Cubic Ta3TiMn8W4 from first principles

Ta3TiMn8W4 was modelled from TiMn2Al (Fm-3m) by replacing 75% of the Ti by Ta in an ordered pattern, then replacing Al by W.

We optimised the atoms and lattice with plane-wave PBEsol in GPAW, keeping the symmetry. We then ran the hybrid HSE06 (VASP) on the result. For comparison we relaxed it with the machine-learned potential PET-OMat-S and r2SCAN (VASP).

Computing times, on virtual CPUs of a shared Intel Xeon server
Method | k-points | One run
PBEsol (GPAW) | 6×6×6 | 3.2 min on 8 CPUs
r2SCAN (VASP) | 6×6×6 | not given
rMS-RPBEl (VASP) | 6×6×6 | not given
HSE06 (VASP) | 6×6×6 | not given
PET-OMat-S | n/a | under 1 s on 1 CPU
PBEsol+DMFT (w2dynamics) | 6×6×6 | not given
One run is the wall time to compute the 16-atom cell from scratch, at fixed geometry with those k-points, plus any analysis of its bands, orbitals and charges, which differs between methods. HSE06 (VASP) takes its exact exchange from every second k-point along each axis. DMFT's k-points and times are for primitive cells, which can have fewer atoms, and one run covers its bands and all the iterations of its loop.

The properties listed below are for a state with no moment on Mn. The formation energy's elemental references include antiferromagnetic fcc Mn. HSE06 tends to make a metal's bands too wide and its moments too large, so a GGA is often nearer to measurement. The density of states is a broadened average over interpolated bands, and can be 20% or more from the value at the Fermi level itself. A review of the runs doubts the formation energy from r2SCAN (VASP) and HSE06 (VASP), as a missing or small moment may come from starting with too little spin, or none.

Method | Formation energy (eV/atom) | Volume per atom (Å³) | Bulk modulus (GPa) | Density of states within 0.4 eV of E_F (states/eV per atom)
PBEsol | −0.135 | 13.33 | n/a | 0.99
HSE06 | n/a | n/a | n/a | 0.31
PET-OMat-S | −0.150 | 13.71 | 245 | n/a
r2SCAN | 0.038 | 13.53 | n/a | 0.62

It has no band gap in PBEsol, and the states at the Fermi level are mainly Mn d. It has none in HSE06 either. Dynamical mean-field theory (PBEsol+DMFT in w2dynamics; U = 6 eV and J = 0.76 eV on Mn d; U = 3.7 eV and J = 0.57 eV on Ti d) describes the paramagnet at 600 K. Such results depend on U and J. The paramagnet is a Fermi liquid. It has a mass enhancement of 1.2 and no large unscreened d moment.

At 0 K, PET-OMat-S finds no imaginary vibration at the zone centre.

The crystal is cubic (Pm-3m). Its primitive cell in POSCAR format:
Ta3TiMn8W4
1.0
0 5.9743 0
0 0 5.9743
5.9743 0 0
W Ta Ti Mn
4 3 1 8
Direct
0.5 0.5 0.5
0.5 0 0
0 0.5 0
0 0 0.5
0 0 0
0 0.5 0.5
0.5 0 0.5
0.5 0.5 0
0.2523 0.2523 0.2477
0.2523 0.7477 0.7523
0.7477 0.2523 0.7523
0.7477 0.7477 0.2477
0.7477 0.7477 0.7523
0.7477 0.2523 0.2477
0.2523 0.7477 0.2477
0.2523 0.2523 0.7523